Computed properties of RuIr2Ni3Si3 (Amm2)

This crystal was derived from RuPd2Ni3Si3 (Amm2; itself made from PdNiSi by substitution) by replacing Pd by Ir.

How was it computed?
The geometry is from PBEsol (VASP, 450 eV cutoff) under symmetry constraints. Values from the machine-learned potential SevenNet-l3i5 follow a separate relaxation.

Computing times, on virtual CPUs of a shared server
Method | k-points | One run
PBEsol (VASP) | 9×7×7 | 3.6 min on 1 CPU
SevenNet-l3i5 | n/a | under 1 s on 1 CPU
One run is the wall time to compute the 9-atom cell from scratch, at fixed geometry with those k-points, plus any analysis of its bands, orbitals and charges, which differs between methods.

The density of states is a broadened average over interpolated bands, and can be 20% or more from the value at the Fermi level itself. The properties listed below are for a state with no moment on Ni.

Where are the atoms?
The crystal is orthorhombic (Amm2). Its primitive cell in POSCAR format:
RuIr2Ni3Si3
1.0
-3.7086 0 0
0 -4.9979 2.8996
0 4.9979 2.8996
Si Ni Ru Ir
3 3 1 2
Direct
0 0.6637 0.3329
0 0.3329 0.6637
0.5 0.004 0.004
0 0.999 0.2474
0 0.7533 0.7533
0 0.2474 0.999
0.5 0.4215 0.4215
0.5 0.9966 0.5816
0.5 0.5816 0.9966

What does the calculation predict?
Property | PBEsol | SevenNet-l3i5
Formation energy (eV/atom) | −0.586 | −0.576
Volume per atom (Å³) | 11.94 | 12.42
Bulk modulus (GPa) | n/a | 248
Density of states at E_F (states/eV per atom) | 0.50 | n/a

It has no band gap in PBEsol, and the states at the Fermi level are mainly Ir d, Ni d and Ru d.

What is known of its stability?
At 0 K, SevenNet-l3i5 finds no imaginary vibration in a supercell of 72 atoms.